Relaxed structures: Pt3Cu4

Films of Pt3Cu4 with (100) faces were cut to different thicknesses. Each has the bulk's composition, and bare surfaces. The in-plane lattice was held at the bulk's, and all atoms relaxed.

Pt3Cu4 (I4/mmm), relaxed in PBEsol:
{"group": "I4/mmm", "cell": {"a": 2.735, "c": 24.25}, "sites": [["Cu", "4e", 0, 0, 0.1359], ["Cu", "4e", 0, 0, 0.4277], ["Pt", "2a", 0, 0, 0], ["Pt", "4e", 0, 0, 0.2917]]}

The (100) surface of Pt3Cu4 (I4/mmm), 4.1 Å film, relaxed in r2SCAN:
21
Lattice="24.3448 0 0 0 2.749 0 0 0 15.7346" pbc="T T F"
Pt 12.172 1.375 6.048
Pt 5.537 1.375 6.597
Cu 9.419 1.375 6.584
Cu 14.926 1.375 6.584
Pt 18.807 1.375 6.597
Cu 1.901 1.375 6.694
Cu 22.443 1.375 6.694
Pt 0 0 7.867
Cu 3.658 0 7.867
Pt 7.637 0 7.867
Cu 10.952 0 7.867
Cu 13.393 0 7.867
Pt 16.707 0 7.867
Cu 20.687 0 7.867
Cu 1.901 1.375 9.041
Cu 22.443 1.375 9.041
Pt 5.537 1.375 9.138
Pt 18.807 1.375 9.138
Cu 9.419 1.375 9.151
Cu 14.926 1.375 9.151
Pt 12.172 1.375 9.686

The (100) surface of Pt3Cu4 (I4/mmm), 4.1 Å film, relaxed in PBEsol:
21
Lattice="24.2495 0 0 0 2.7346 0 0 0 15.7346" pbc="T T F"
Pt 12.125 1.367 6.061
Pt 5.516 1.367 6.593
Cu 9.369 1.367 6.591
Cu 14.881 1.367 6.591
Pt 18.733 1.367 6.593
Cu 1.897 1.367 6.696
Cu 22.352 1.367 6.696
Pt 0 0 7.867
Cu 3.653 0 7.867
Pt 7.58 0 7.867
Cu 10.905 0 7.867
Cu 13.345 0 7.867
Pt 16.67 0 7.867
Cu 20.597 0 7.867
Cu 1.897 1.367 9.039
Cu 22.352 1.367 9.039
Pt 5.516 1.367 9.142
Cu 9.369 1.367 9.143
Cu 14.881 1.367 9.143
Pt 18.733 1.367 9.142
Pt 12.125 1.367 9.673

The (100) surface of Pt3Cu4 (I4/mmm), 5.5 Å film, relaxed in r2SCAN:
28
Lattice="24.3448 0 0 0 2.749 0 0 0 17.1019" pbc="T T F"
Pt 12.172 1.375 6.252
Cu 9.478 1.375 6.358
Cu 14.867 1.375 6.358
Pt 7.301 0 6.777
Pt 17.044 0 6.777
Pt 5.038 1.375 6.799
Pt 19.307 1.375 6.799
Cu 2.28 1.375 6.868
Cu 22.065 1.375 6.868
Pt 0 0 7.259
Cu 10.812 0 7.979
Cu 13.532 0 7.979
Cu 3.669 0 8.463
Cu 20.676 0 8.463
Cu 8.504 1.375 8.639
Cu 15.841 1.375 8.639
Cu 1.36 1.375 9.123
Cu 22.985 1.375 9.123
Pt 12.172 1.375 9.843
Cu 9.892 0 10.234
Cu 14.452 0 10.234
Pt 7.135 0 10.303
Pt 17.21 0 10.303
Pt 4.872 1.375 10.325
Pt 19.473 1.375 10.325
Cu 2.695 0 10.744
Cu 21.65 0 10.744
Pt 0 0 10.85

The (100) surface of Pt3Cu4 (I4/mmm), 5.5 Å film, relaxed in PBEsol:
28
Lattice="24.2495 0 0 0 2.7346 0 0 0 17.1019" pbc="T T F"
Cu 9.449 1.367 6.343
Pt 12.125 1.367 6.266
Cu 14.801 1.367 6.343
Pt 7.287 0 6.833
Pt 16.963 0 6.833
Cu 2.256 1.367 6.85
Pt 5.036 1.367 6.89
Pt 19.214 1.367 6.89
Cu 21.994 1.367 6.85
Pt 0 0 7.271
Cu 10.768 0 7.981
Cu 13.481 0 7.981
Cu 3.574 0 8.463
Cu 20.676 0 8.463
Cu 8.551 1.367 8.639
Cu 15.698 1.367 8.639
Cu 1.356 1.367 9.121
Cu 22.893 1.367 9.121
Pt 12.125 1.367 9.831
Pt 7.089 0 10.212
Pt 17.16 0 10.212
Cu 9.869 0 10.251
Cu 14.38 0 10.251
Pt 4.838 1.367 10.269
Pt 19.412 1.367 10.269
Pt 0 0 10.836
Cu 2.676 0 10.759
Cu 21.573 0 10.759

The (100) surface of Pt3Cu4 (I4/mmm), 6.8 Å film, relaxed in r2SCAN:
35
Lattice="24.3448 0 0 0 2.749 0 0 0 18.4692" pbc="T T F"
Cu 1.953 1.375 6.321
Cu 22.392 1.375 6.321
Pt 4.627 1.375 6.599
Pt 19.718 1.375 6.599
Cu 8.708 1.375 6.746
Pt 12.172 1.375 6.658
Cu 15.637 1.375 6.746
Pt 0 0 7.311
Pt 6.773 0 7.627
Pt 17.572 0 7.627
Cu 10.315 0 7.939
Cu 14.03 0 7.939
Cu 2.94 0 8.024
Cu 21.405 0 8.024
Cu 1.24 1.375 9.235
Pt 4.881 1.375 9.235
Cu 8.459 1.375 9.235
Pt 12.172 1.375 9.235
Cu 15.886 1.375 9.235
Pt 19.464 1.375 9.235
Cu 23.105 1.375 9.235
Cu 2.94 0 10.445
Cu 21.405 0 10.445
Cu 10.315 0 10.53
Cu 14.03 0 10.53
Pt 6.773 0 10.842
Pt 17.572 0 10.842
Pt 0 0 11.158
Cu 8.708 1.375 11.723
Cu 15.637 1.375 11.723
Pt 12.172 1.375 11.811
Pt 4.627 1.375 11.87
Pt 19.718 1.375 11.87
Cu 1.953 1.375 12.148
Cu 22.392 1.375 12.148

The (100) surface of Pt3Cu4 (I4/mmm), 6.8 Å film, relaxed in PBEsol:
35
Lattice="24.2495 0 0 0 2.7346 0 0 0 18.4692" pbc="T T F"
Cu 1.944 1.367 6.321
Cu 22.305 1.367 6.321
Pt 4.602 1.367 6.605
Pt 19.648 1.367 6.605
Pt 12.125 1.367 6.669
Cu 8.659 1.367 6.762
Cu 15.59 1.367 6.762
Pt 0 0 7.319
Pt 6.725 0 7.656
Pt 17.524 0 7.656
Cu 10.276 0 7.946
Cu 13.974 0 7.946
Cu 2.924 0 8.029
Cu 21.325 0 8.029
Cu 1.231 1.367 9.235
Pt 4.862 1.367 9.235
Cu 8.429 1.367 9.235
Pt 12.125 1.367 9.235
Cu 15.82 1.367 9.235
Pt 19.387 1.367 9.235
Cu 23.019 1.367 9.235
Cu 2.924 0 10.44
Cu 21.325 0 10.44
Cu 10.276 0 10.523
Cu 13.974 0 10.523
Pt 6.725 0 10.813
Pt 17.524 0 10.813
Pt 0 0 11.15
Cu 8.659 1.367 11.707
Cu 15.59 1.367 11.707
Pt 12.125 1.367 11.8
Pt 4.602 1.367 11.865
Pt 19.648 1.367 11.865
Cu 1.944 1.367 12.148
Cu 22.305 1.367 12.148
